Relaxed structures: MnHgSe2

In MnHgSe2, one Mn atom in 8 was replaced by Cr or Cu. All runs used one cell of 32 atoms, in which the atoms and the lattice relaxed.

Cr substituting for Mn in MnHgSe2 (Cm), 1 in 8, spin-polarized, relaxed in PBE:
32
Lattice="0 8.6027 0 4.9164 -4.3014 -6.9408 -9.8034 0 -6.9778" pbc="T T T"
Se -3.765 -2.14 -13.015
Se -3.765 2.14 -13.015
Mn -3.617 -2.14 -10.475
Mn -3.617 2.14 -10.475
Hg -0.015 0 -10.407
Hg -0.084 4.301 -10.388
Se -5.995 -2.151 -9.644
Se -5.995 2.151 -9.644
Se -2.562 0 -9.511
Se -2.617 4.301 -9.514
Mn -9.75 0 -6.984
Mn -2.395 0 -6.97
Hg -6.129 2.152 -6.971
Mn -9.772 4.301 -6.991
Cr -2.365 4.301 -6.967
Hg -6.129 6.451 -6.971
Hg 1.194 -2.156 -6.935
Hg 1.194 2.156 -6.935
Se -4.693 4.301 -6.163
Se -4.763 0 -6.131
Se 2.57 0 -6.124
Se 2.587 4.301 -6.121
Se -1.368 2.149 -6.035
Se -1.368 6.454 -6.035
Mn -1.187 2.147 -3.486
Mn -1.187 6.455 -3.486
Hg 2.404 0 -3.437
Hg 2.401 4.301 -3.439
Se -3.567 2.137 -2.669
Se -3.567 6.466 -2.669
Se -0.138 4.301 -2.55
Se -0.133 0 -2.54

Cu substituting for Mn in MnHgSe2 (Cm), 1 in 8, spin-polarized, relaxed in PBE:
32
Lattice="0 8.4859 0 4.9332 -4.2429 -6.9298 -9.8253 0 -6.9585" pbc="T T T"
Se -3.783 -2.122 -12.961
Se -3.783 2.122 -12.961
Mn -3.612 -2.137 -10.408
Hg -0.017 0 -10.432
Mn -3.612 2.137 -10.408
Hg -0.099 4.243 -10.395
Se -5.982 -2.119 -9.594
Se -5.982 2.119 -9.594
Se -2.548 0 -9.479
Se -2.569 4.243 -9.424
Mn -9.786 0 -6.981
Mn -9.783 4.243 -6.987
Hg 1.118 -2.113 -6.906
Mn -2.382 0 -6.914
Hg 1.118 2.113 -6.906
Hg -6.164 2.172 -6.895
Cu -2.412 4.243 -6.937
Hg -6.164 6.314 -6.895
Se 2.609 0 -6.15
Se 2.599 4.243 -6.157
Se -4.762 0 -6.143
Se -4.692 4.243 -6.146
Se -1.39 2.17 -6.049
Se -1.39 6.316 -6.049
Hg 2.438 0 -3.481
Mn -1.196 2.12 -3.509
Hg 2.447 4.243 -3.49
Mn -1.196 6.366 -3.509
Se -3.549 2.108 -2.658
Se -3.549 6.378 -2.658
Se -0.099 0 -2.564
Se -0.099 4.243 -2.571
